Relaxed structures: In2AlP3

In In2AlP3, one In atom in 16 (site 2 of 3) was replaced by Ru, Sn or Pb. All runs used one cell of 48 atoms, in which the atoms and the lattice relaxed.

In2AlP3 (C2), relaxed in r2SCAN:
{"group": "C2", "cell": {"a": 5.754, "b": 17.263, "c": 5.761, "beta": 90.0}, "sites": [["Al", "2b", 0, 0.1683, 0.5], ["Al", "2b", 0, 0.8317, 0.5], ["In", "2a", 0, 0, 0], ["In", "2a", 0, 0.3303, 0], ["In", "2a", 0, 0.6696, 0], ["In", "2b", 0, 0.4999, 0.5], ["P", "4c", 0.2377, 0.9117, 0.7405], ["P", "4c", 0.2378, 0.0883, 0.2596], ["P", "4c", 0.25, 0.25, 0.724]]}

In2AlP3 (C2), relaxed in PBEsol:
{"group": "C2", "cell": {"a": 5.734, "b": 17.204, "c": 5.735, "beta": 90.01}, "sites": [["Al", "2b", 0, 0.1681, 0.5], ["Al", "2b", 0, 0.8319, 0.5], ["In", "2a", 0, 0, 0], ["In", "2a", 0, 0.3303, 0], ["In", "2a", 0, 0.6696, 0], ["In", "2b", 0, 0.4999, 0.5], ["P", "4c", 0.2382, 0.9119, 0.7409], ["P", "4c", 0.2385, 0.0881, 0.2593], ["P", "4c", 0.25, 0.25, 0.7246]]}

Ru substituting for In (site 2 of 3) in In2AlP3 (C2), 1 in 16, spin-polarized, relaxed in r2SCAN:
48
Lattice="2.8597 -8.6394 5.7131 2.8597 8.6394 5.7131 -11.4373 0 -0.0008" pbc="T T T"
In -5.732 0 0.047
P -7.132 -1.512 1.531
P -1.331 -1.515 1.479
P -10.087 1.521 1.479
P -4.326 1.504 1.53
Al -5.732 -2.89 2.87
Al -0.014 -2.9 2.895
In -8.659 -0.005 2.937
In -2.777 0.008 2.924
Al -5.719 2.902 2.863
Al 0.028 2.888 2.904
P -1.432 -4.371 4.109
P -7.168 -4.311 4.142
P -4.279 4.331 4.118
P 1.442 4.351 4.136
P -4.343 -1.52 4.234
P -7.097 1.533 4.243
P 1.205 -1.455 4.402
P -1.201 1.442 4.395
In -5.718 -5.704 5.713
In 0 -5.735 5.713
In -2.824 -2.938 5.691
In 2.825 -2.938 5.734
In -5.718 0.005 5.713
Ru 0 -0.007 5.713
In -2.827 2.938 5.698
In 2.827 2.938 5.728
In -5.718 5.705 5.713
In 0 5.736 5.713
P -1.204 -1.455 7.024
P 1.202 1.442 7.03
P -7.093 -1.52 7.191
P -4.34 1.533 7.182
P 1.433 -4.371 7.317
P -4.268 -4.311 7.283
P -7.158 4.331 7.307
P -1.441 4.351 7.29
Al 0.014 -2.9 8.531
In -2.777 -0.005 8.488
In 2.778 0.008 8.501
Al -0.027 2.888 8.522
Al -5.705 -2.89 8.555
Al -5.718 2.902 8.562
P -4.305 -1.512 9.894
P 1.332 -1.515 9.947
P -1.35 1.521 9.946
P 4.327 1.504 9.896
In -5.704 0 11.378

Ru substituting for In (site 2 of 3) in In2AlP3 (C2), 1 in 16, spin-polarized, relaxed in PBEsol:
48
Lattice="2.8533 -8.6031 5.6894 2.8533 8.6031 5.6894 -11.3981 0 -0.0076" pbc="T T T"
In -5.715 0 0.045
P -7.112 -1.505 1.52
P -1.327 -1.506 1.467
P -10.048 1.51 1.464
P -4.31 1.494 1.518
Al -5.7 2.887 2.848
Al -5.707 -2.877 2.854
Al -0.01 -2.879 2.888
In -8.628 -0.006 2.921
In -2.767 0.008 2.905
Al 0.026 2.87 2.893
P -1.421 -4.355 4.094
P -7.141 -4.293 4.123
P -4.26 4.316 4.093
P 1.438 4.328 4.123
P -4.318 -1.514 4.215
P -7.076 1.524 4.228
P 1.191 -1.424 4.402
P -1.194 1.418 4.378
In -5.695 -5.679 5.684
In 0.004 -5.711 5.688
In -2.804 -2.924 5.668
In 2.812 -2.924 5.707
In -5.695 0.001 5.684
Ru 0.004 0.009 5.688
In -2.808 2.924 5.662
In 2.815 2.924 5.713
In -5.695 5.677 5.684
In 0.004 5.711 5.688
P -1.183 -1.424 6.973
P 1.201 1.418 6.997
P -4.314 1.524 7.14
P -4.249 -4.293 7.244
P -7.072 -1.514 7.153
P 1.429 -4.355 7.281
P -7.13 4.316 7.274
P -1.43 4.328 7.252
In -2.763 -0.006 8.446
Al -5.683 -2.877 8.514
Al 0.017 -2.879 8.487
In 2.775 0.008 8.47
Al -5.69 2.887 8.52
Al -0.018 2.87 8.482
P -4.279 -1.505 9.848
P 1.334 -1.506 9.908
P -1.342 1.51 9.903
P 4.318 1.494 9.857
In -5.675 0 11.323

Sn substituting for In (site 2 of 3) in In2AlP3 (C2), 1 in 16, relaxed in r2SCAN:
48
Lattice="2.8907 -8.6229 5.7863 2.8907 8.6229 5.7863 -11.5376 0 -0.0127" pbc="T T T"
In -5.775 0.001 0.001
P -7.145 -1.525 1.501
P -1.366 -1.522 1.494
P -10.162 1.521 1.486
P -4.394 1.519 1.499
Al -5.774 -2.901 2.888
Al -0.017 -2.909 2.883
In -8.638 0.021 2.874
In -2.894 -0.019 2.874
Al -5.759 2.906 2.882
Al 0.023 2.905 2.887
P -7.216 -4.308 4.177
P -1.436 -4.329 4.177
P -4.319 4.317 4.175
P 1.447 4.315 4.185
P -4.4 -1.525 4.276
P 1.381 -1.53 4.281
P -7.126 1.524 4.273
P -1.382 1.524 4.276
In -5.762 -5.683 5.777
In 0.006 -5.705 5.783
In -2.885 -2.938 5.757
In 2.898 -2.938 5.809
In -5.762 0.001 5.777
Sn 0.006 0.004 5.783
In -8.631 2.945 5.757
In -2.894 2.945 5.796
In -5.762 5.702 5.777
In 0.006 5.699 5.783
P -7.125 -1.525 7.278
P -1.369 -1.53 7.285
P -4.399 1.524 7.28
P 1.394 1.524 7.29
P -4.309 -4.308 7.376
P 1.449 -4.329 7.389
P -7.206 4.317 7.378
P -1.434 4.315 7.381
Al -5.751 -2.901 8.665
Al 0.03 -2.909 8.683
In -2.887 0.021 8.679
In 2.907 -0.019 8.692
Al -5.766 2.906 8.671
Al -0.01 2.905 8.679
P -4.38 -1.525 10.053
P 1.378 -1.522 10.072
P -1.363 1.521 10.067
P 4.406 1.519 10.067
In -5.75 0.001 11.552

Sn substituting for In (site 2 of 3) in In2AlP3 (C2), 1 in 16, relaxed in PBEsol:
48
Lattice="2.8775 -8.5889 5.758 2.8775 8.5889 5.758 -11.502 0 -0.0039" pbc="T T T"
In -5.757 0 0.011
P -7.131 -1.515 1.499
P -1.365 -1.51 1.484
P -10.13 1.512 1.482
P -4.376 1.51 1.496
Al -5.76 -2.887 2.88
Al -0.021 -2.894 2.87
In -8.615 0.024 2.868
In -2.885 -0.021 2.865
Al -5.743 2.892 2.874
Al 0.025 2.89 2.876
P -7.198 -4.291 4.168
P -1.433 -4.315 4.161
P -4.308 4.301 4.162
P 1.441 4.302 4.169
P -4.386 -1.516 4.262
P 1.381 -1.52 4.264
P -7.109 1.517 4.262
P -1.382 1.515 4.263
In -2.881 -2.93 5.73
In -8.609 2.932 5.737
In -5.749 -5.662 5.755
In 0.002 -5.687 5.757
In 2.885 -2.93 5.784
In -5.749 0 5.755
Sn 0.002 0.001 5.757
In -2.889 2.932 5.773
In -5.749 5.676 5.755
In 0.002 5.676 5.757
P -7.112 -1.516 7.248
P -1.377 -1.52 7.25
P -4.389 1.517 7.248
P -4.301 -4.291 7.342
P 1.386 1.515 7.251
P -7.19 4.301 7.348
P -1.437 4.302 7.344
P 1.437 -4.315 7.353
Al -5.738 -2.887 8.63
Al 0.025 -2.894 8.644
In -2.883 0.024 8.642
In 2.889 -0.021 8.649
Al -5.755 2.892 8.636
Al -0.021 2.89 8.638
P -4.367 -1.515 10.011
P 1.369 -1.51 10.03
P -1.368 1.512 10.028
P 4.38 1.51 10.018
In -5.741 0 11.499

Pb substituting for In (site 2 of 3) in In2AlP3 (C2), 1 in 16, relaxed in r2SCAN:
48
Lattice="2.8814 -8.6679 5.7828 2.8814 8.6679 5.7828 -11.5323 0 0.0033" pbc="T T T"
In -0.011 -0.001 0.019
P -7.114 -1.53 1.484
P -1.381 -1.534 1.51
P -10.165 1.529 1.508
P -4.406 1.535 1.488
Al -5.762 -2.916 2.891
Al -0.003 -2.944 2.865
In -8.622 0.003 2.86
In -2.908 -0.001 2.877
Al -5.768 2.917 2.89
Al -0.002 2.945 2.866
P -7.19 -4.346 4.183
P -1.442 -4.317 4.207
P 1.446 -1.604 4.189
P -1.448 1.615 4.209
P -4.338 4.329 4.201
P 1.436 4.336 4.186
P -4.398 -1.53 4.288
P -7.132 1.521 4.276
In -5.768 -5.741 5.785
In -0.002 -5.725 5.784
In -8.626 -2.956 5.776
In -2.91 -2.956 5.795
In -5.768 -0.001 5.785
Pb -0.002 -0.004 5.784
In -8.627 2.954 5.764
In -2.908 2.954 5.807
In -5.768 5.739 5.785
In -0.002 5.726 5.784
P -7.138 -1.53 7.283
P -4.403 1.521 7.294
P -4.346 -4.346 7.388
P 1.439 -4.317 7.36
P -1.449 -1.604 7.378
P 1.444 1.615 7.358
P -7.198 4.329 7.37
P -1.44 4.336 7.382
Al -5.774 -2.916 8.68
Al 0 -2.944 8.702
In -2.913 0.003 8.711
In 2.905 -0.001 8.69
Al -5.767 2.917 8.68
Al -0.001 2.945 8.701
P -4.422 -1.53 10.087
P 1.378 -1.534 10.057
P -1.37 1.529 10.062
P 4.403 1.535 10.079
In 0.008 -0.001 11.548

Pb substituting for In (site 2 of 3) in In2AlP3 (C2), 1 in 16, relaxed in PBEsol:
48
Lattice="2.8723 -8.6357 5.7583 2.8723 8.6357 5.7583 -11.4947 0 0.0028" pbc="T T T"
In -0.009 -0.001 0.016
P -7.097 -1.521 1.479
P -1.38 -1.524 1.5
P -10.128 1.519 1.498
P -4.387 1.525 1.481
In -8.595 0.006 2.849
Al -5.744 -2.902 2.879
Al -0.007 -2.929 2.853
In -2.898 -0.004 2.865
Al -5.748 2.905 2.877
Al 0.002 2.929 2.855
P -7.169 -4.328 4.169
P -1.436 -4.307 4.19
P 1.439 -1.589 4.181
P -1.443 1.6 4.199
P -4.322 4.314 4.184
P 1.432 4.321 4.171
P -4.38 -1.522 4.271
P -7.11 1.513 4.26
In -8.597 2.944 5.737
In -5.749 -5.717 5.76
In -0.001 -5.707 5.759
In -8.6 -2.946 5.755
In -2.898 -2.946 5.766
In -5.749 -0.002 5.76
Pb -0.001 -0.002 5.759
In -2.9 2.944 5.784
In -5.749 5.718 5.76
In -0.001 5.705 5.759
P -7.117 -1.522 7.249
P 1.434 -4.307 7.328
P -1.442 -1.589 7.337
P -4.388 1.513 7.261
P 1.44 1.6 7.319
P -7.175 4.314 7.336
P -1.435 4.321 7.347
P -4.328 -4.328 7.352
Al -5.753 -2.902 8.642
Al -5.75 2.905 8.643
Al 0.004 -2.929 8.665
In -2.903 0.006 8.672
In 2.896 -0.004 8.653
Al -0.005 2.929 8.663
P -4.4 -1.521 10.042
P 1.377 -1.524 10.018
P -1.369 1.519 10.023
P 4.385 1.525 10.037
In 0.007 -0.001 11.502
